Crystal record: In4ScYAs5N (P3m1)

This crystal was derived from In4GaAlN6 (P3m1; itself made from InN by substitution) by replacing Ga by Sc, then replacing 83.3% of the N by As in an ordered pattern, then replacing Al by Y.

The geometry is from PBEsol (420 eV cutoff) under symmetry constraints. Values from the machine-learned potential PET-OMat-S follow a separate relaxation.

Computing times, on virtual CPUs of a shared Intel Xeon (Granite Rapids) server
Method | k-points | One run
PBEsol | 10×10×2 | 3.1 min on 2 CPUs
PET-OMat-S | n/a | under 1 s on 1 CPU
One run is the wall time to compute the 12-atom cell from scratch, at fixed geometry with those k-points, plus any analysis of its bands, orbitals and charges, which differs between methods.

A machine-learned potential finds that this structure, once disturbed, distorts and gains at least 44 meV per atom.

Trigonal, P3m1 (No. 156), with a = 4.237 Å, c = 20.466 Å
As 1c (2/3, 1/3, 0.2982), 1b (1/3, 2/3, 0.1221), 1b (1/3, 2/3, 0.4702), 1c (2/3, 1/3, 0.9517), 1b (1/3, 2/3, 0.7797)
N 1c (2/3, 1/3, 0.6318)
Y 1c (2/3, 1/3, 0.5262)
Sc 1b (1/3, 2/3, 0.9932)
In 1c (2/3, 1/3, 0.1692), 1b (1/3, 2/3, 0.3432), 1c (2/3, 1/3, 0.8232), 1b (1/3, 2/3, 0.6513)

Y has 3 As at 2.70 and 1 N at 2.16 Å; Sc has 4 As at 2.59 to 2.64 Å.

At 0 K, PET-OMat-S finds it unstable, with imaginary vibration in a supercell of 48 atoms (down to 58i cm⁻¹).

Formation energy (eV/atom): PBEsol gives −0.289, PET-OMat-S gives −0.332
Volume per atom (Å³): PBEsol gives 26.52, PET-OMat-S gives 27.79

It has no band gap in PBEsol.